Relaxed structures: V5S4

A uniaxial stress strained V5S4 along [001]. Positive strain is tensile. The atoms and the rest of the lattice relaxed, so that the only stress is the imposed one.

V5S4 (I4/m), relaxed in r2SCAN (VASP):
{"group": "I4/m", "cell": {"a": 8.936, "c": 3.167}, "sites": [["S", "8h", 0.0642, 0.2715, 0], ["V", "2a", 0, 0, 0], ["V", "8h", 0.1202, 0.8004, 0.5]]}

V5S4 (I4/m), -0.5% uniaxial strain along [001], relaxed in r2SCAN (VASP):
{"group": "I4/m", "cell": {"a": 8.945, "c": 3.152}, "sites": [["S", "8h", 0.0643, 0.2717, 0], ["V", "2a", 0, 0, 0], ["V", "8h", 0.1203, 0.8001, 0.5]]}

V5S4 (I4/m), -0.5% uniaxial strain along [001], relaxed in PBEsol (VASP):
{"group": "I4/m", "cell": {"a": 8.87, "c": 3.101}, "sites": [["S", "8h", 0.0623, 0.2727, 0], ["V", "2a", 0, 0, 0], ["V", "8h", 0.1215, 0.7991, 0.5]]}

V5S4 (I4/m), +0.5% uniaxial strain along [001], relaxed in r2SCAN (VASP):
{"group": "I4/m", "cell": {"a": 8.927, "c": 3.183}, "sites": [["S", "8h", 0.0642, 0.2714, 0], ["V", "2a", 0, 0, 0], ["V", "8h", 0.1201, 0.8007, 0.5]]}

V5S4 (I4/m), +0.5% uniaxial strain along [001], relaxed in PBEsol (VASP):
{"group": "I4/m", "cell": {"a": 8.851, "c": 3.132}, "sites": [["S", "8h", 0.0621, 0.2724, 0], ["V", "2a", 0, 0, 0], ["V", "8h", 0.1214, 0.7996, 0.5]]}

V5S4 (I4/m), +1% uniaxial strain along [001], relaxed in r2SCAN (VASP):
{"group": "I4/m", "cell": {"a": 8.919, "c": 3.199}, "sites": [["S", "8h", 0.0642, 0.2713, 0], ["V", "2a", 0, 0, 0], ["V", "8h", 0.1201, 0.801, 0.5]]}

V5S4 (I4/m), +1% uniaxial strain along [001], relaxed in PBEsol (VASP):
{"group": "I4/m", "cell": {"a": 8.842, "c": 3.148}, "sites": [["S", "8h", 0.062, 0.2723, 0], ["V", "2a", 0, 0, 0], ["V", "8h", 0.1214, 0.7999, 0.5]]}

V5S4 (I4/m), +1% uniaxial strain along [001], other dimensions held, relaxed in r2SCAN (VASP):
{"group": "I4/m", "cell": {"a": 8.937, "c": 3.199}, "sites": [["S", "8h", 0.0645, 0.271, 0], ["V", "2a", 0, 0, 0], ["V", "8h", 0.12, 0.801, 0.5]]}

V5S4 (I4/m), +1% uniaxial strain along [001], other dimensions held, relaxed in PBEsol (VASP):
{"group": "I4/m", "cell": {"a": 8.861, "c": 3.148}, "sites": [["S", "8h", 0.0623, 0.272, 0], ["V", "2a", 0, 0, 0], ["V", "8h", 0.1213, 0.7999, 0.5]]}
